Relaxed structures: Pb2SnSSe2

In Pb2SnSSe2, every Sn atom was replaced by Zn or Cd. Each began in the structure of Pb2SnSSe2, and the atoms and the lattice relaxed within its symmetry.

Pb2SnSSe2 (P-3m1), relaxed in LDA (GPAW):
{"group": "P-3m1", "cell": {"a": 4.186, "c": 10.256}, "sites": [["Pb", "2d", "1/3", "2/3", 0.8393], ["S", "1a", 0, 0, 0], ["Se", "2d", "1/3", "2/3", 0.336], ["Sn", "1b", 0, 0, 0.5]]}

Pb2SnSSe2 (P-3m1), relaxed in r2SCAN+rVV10 (our DFT code):
{"group": "P-3m1", "cell": {"a": 4.26, "c": 10.435}, "sites": [["Pb", "2d", "1/3", "2/3", 0.8389], ["S", "1a", 0, 0, 0], ["Se", "2d", "1/3", "2/3", 0.3361], ["Sn", "1b", 0, 0, 0.5]]}

Pb2SnSSe2 (P-3m1), relaxed in TPSSh (VASP):
{"group": "P-3m1", "cell": {"a": 4.286, "c": 10.503}, "sites": [["Pb", "2d", "1/3", "2/3", 0.8391], ["S", "1a", 0, 0, 0], ["Se", "2d", "1/3", "2/3", 0.3358], ["Sn", "1b", 0, 0, 0.5]]}

Pb2SnSSe2 (P-3m1), relaxed in HSE06 (VASP):
{"group": "P-3m1", "cell": {"a": 4.278, "c": 10.486}, "sites": [["Pb", "2d", "1/3", "2/3", 0.8388], ["S", "1a", 0, 0, 0], ["Se", "2d", "1/3", "2/3", 0.3359], ["Sn", "1b", 0, 0, 0.5]]}

Pb2ZnSSe2 (P-3m1), unstable to distortion according to a learned potential, relaxed in PBEsol (our DFT code):
{"group": "P-3m1", "cell": {"a": 4.051, "c": 10.083}, "sites": [["Pb", "2d", "1/3", "2/3", 0.8268], ["S", "1a", 0, 0, 0], ["Se", "2d", "1/3", "2/3", 0.3656], ["Zn", "1b", 0, 0, 0.5]]}

Pb2ZnSSe2 (P-3m1), unstable to distortion according to a learned potential, relaxed in LDA (GPAW):
{"group": "P-3m1", "cell": {"a": 4.001, "c": 9.984}, "sites": [["Pb", "2d", "1/3", "2/3", 0.8266], ["S", "1a", 0, 0, 0], ["Se", "2d", "1/3", "2/3", 0.366], ["Zn", "1b", 0, 0, 0.5]]}

Pb2ZnSSe2 (P-3m1), unstable to distortion according to a learned potential, relaxed in r2SCAN+rVV10 (our DFT code):
{"group": "P-3m1", "cell": {"a": 4.068, "c": 10.171}, "sites": [["Pb", "2d", "1/3", "2/3", 0.8266], ["S", "1a", 0, 0, 0], ["Se", "2d", "1/3", "2/3", 0.3646], ["Zn", "1b", 0, 0, 0.5]]}

Pb2ZnSSe2 (P-3m1), unstable to distortion according to a learned potential, relaxed in TM (VASP):
{"group": "P-3m1", "cell": {"a": 4.063, "c": 10.147}, "sites": [["Pb", "2d", "1/3", "2/3", 0.8259], ["S", "1a", 0, 0, 0], ["Se", "2d", "1/3", "2/3", 0.3664], ["Zn", "1b", 0, 0, 0.5]]}

Pb2ZnSSe2 (P-3m1), unstable to distortion according to a learned potential, relaxed in HSE06 (VASP):
{"group": "P-3m1", "cell": {"a": 4.098, "c": 10.17}, "sites": [["Pb", "2d", "1/3", "2/3", 0.827], ["S", "1a", 0, 0, 0], ["Se", "2d", "1/3", "2/3", 0.3638], ["Zn", "1b", 0, 0, 0.5]]}

Pb2CdSSe2 (P-3m1), relaxed in PBEsol (our DFT code):
{"group": "P-3m1", "cell": {"a": 4.163, "c": 10.14}, "sites": [["Cd", "1b", 0, 0, 0.5], ["Pb", "2d", "1/3", "2/3", 0.8328], ["S", "1a", 0, 0, 0], ["Se", "2d", "1/3", "2/3", 0.3516]]}

Pb2CdSSe2 (P-3m1), relaxed in LDA (GPAW):
{"group": "P-3m1", "cell": {"a": 4.116, "c": 10.015}, "sites": [["Cd", "1b", 0, 0, 0.5], ["Pb", "2d", "1/3", "2/3", 0.8326], ["S", "1a", 0, 0, 0], ["Se", "2d", "1/3", "2/3", 0.3521]]}

Pb2CdSSe2 (P-3m1), relaxed in r2SCAN+rVV10 (our DFT code):
{"group": "P-3m1", "cell": {"a": 4.182, "c": 10.229}, "sites": [["Cd", "1b", 0, 0, 0.5], ["Pb", "2d", "1/3", "2/3", 0.8325], ["S", "1a", 0, 0, 0], ["Se", "2d", "1/3", "2/3", 0.3509]]}

Pb2CdSSe2 (P-3m1), relaxed in TM (VASP):
{"group": "P-3m1", "cell": {"a": 4.181, "c": 10.207}, "sites": [["Cd", "1b", 0, 0, 0.5], ["Pb", "2d", "1/3", "2/3", 0.8323], ["S", "1a", 0, 0, 0], ["Se", "2d", "1/3", "2/3", 0.3516]]}

Pb2CdSSe2 (P-3m1), relaxed in TPSSh (VASP):
{"group": "P-3m1", "cell": {"a": 4.211, "c": 10.282}, "sites": [["Cd", "1b", 0, 0, 0.5], ["Pb", "2d", "1/3", "2/3", 0.8326], ["S", "1a", 0, 0, 0], ["Se", "2d", "1/3", "2/3", 0.3509]]}

Pb2CdSSe2 (P-3m1), relaxed in HSE06 (VASP):
{"group": "P-3m1", "cell": {"a": 4.204, "c": 10.261}, "sites": [["Cd", "1b", 0, 0, 0.5], ["Pb", "2d", "1/3", "2/3", 0.8327], ["S", "1a", 0, 0, 0], ["Se", "2d", "1/3", "2/3", 0.3503]]}

Pb2ZnSSe2 (P-3m1), held on the lattice of Pb2SnSSe2, relaxed in r2SCAN (our DFT code):
{"group": "P-3m1", "cell": {"a": 4.283, "c": 10.501}, "sites": [["Pb", "2d", "1/3", "2/3", 0.8275], ["S", "1a", 0, 0, 0], ["Se", "2d", "1/3", "2/3", 0.363], ["Zn", "1b", 0, 0, 0.5]]}

Pb2ZnSSe2 (P-3m1), held on the lattice of Pb2SnSSe2, relaxed in PBEsol (our DFT code):
{"group": "P-3m1", "cell": {"a": 4.227, "c": 10.373}, "sites": [["Pb", "2d", "1/3", "2/3", 0.8276], ["S", "1a", 0, 0, 0], ["Se", "2d", "1/3", "2/3", 0.3643], ["Zn", "1b", 0, 0, 0.5]]}

Pb2ZnSSe2 (P-3m1), held on the lattice of Pb2SnSSe2, relaxed in LDA (GPAW):
{"group": "P-3m1", "cell": {"a": 4.18, "c": 10.257}, "sites": [["Pb", "2d", "1/3", "2/3", 0.8274], ["S", "1a", 0, 0, 0], ["Se", "2d", "1/3", "2/3", 0.3648], ["Zn", "1b", 0, 0, 0.5]]}

Pb2ZnSSe2 (P-3m1), held on the lattice of Pb2SnSSe2, relaxed in r2SCAN+rVV10 (our DFT code):
{"group": "P-3m1", "cell": {"a": 4.254, "c": 10.457}, "sites": [["Pb", "2d", "1/3", "2/3", 0.8273], ["S", "1a", 0, 0, 0], ["Se", "2d", "1/3", "2/3", 0.3633], ["Zn", "1b", 0, 0, 0.5]]}

Pb2ZnSSe2 (P-3m1), held on the lattice of Pb2SnSSe2, relaxed in TM (VASP):
{"group": "P-3m1", "cell": {"a": 4.251, "c": 10.415}, "sites": [["Pb", "2d", "1/3", "2/3", 0.8266], ["S", "1a", 0, 0, 0], ["Se", "2d", "1/3", "2/3", 0.3653], ["Zn", "1b", 0, 0, 0.5]]}

Pb2ZnSSe2 (P-3m1), held on the lattice of Pb2SnSSe2, relaxed in HSE06 (VASP):
{"group": "P-3m1", "cell": {"a": 4.278, "c": 10.487}, "sites": [["Pb", "2d", "1/3", "2/3", 0.8277], ["S", "1a", 0, 0, 0], ["Se", "2d", "1/3", "2/3", 0.3624], ["Zn", "1b", 0, 0, 0.5]]}
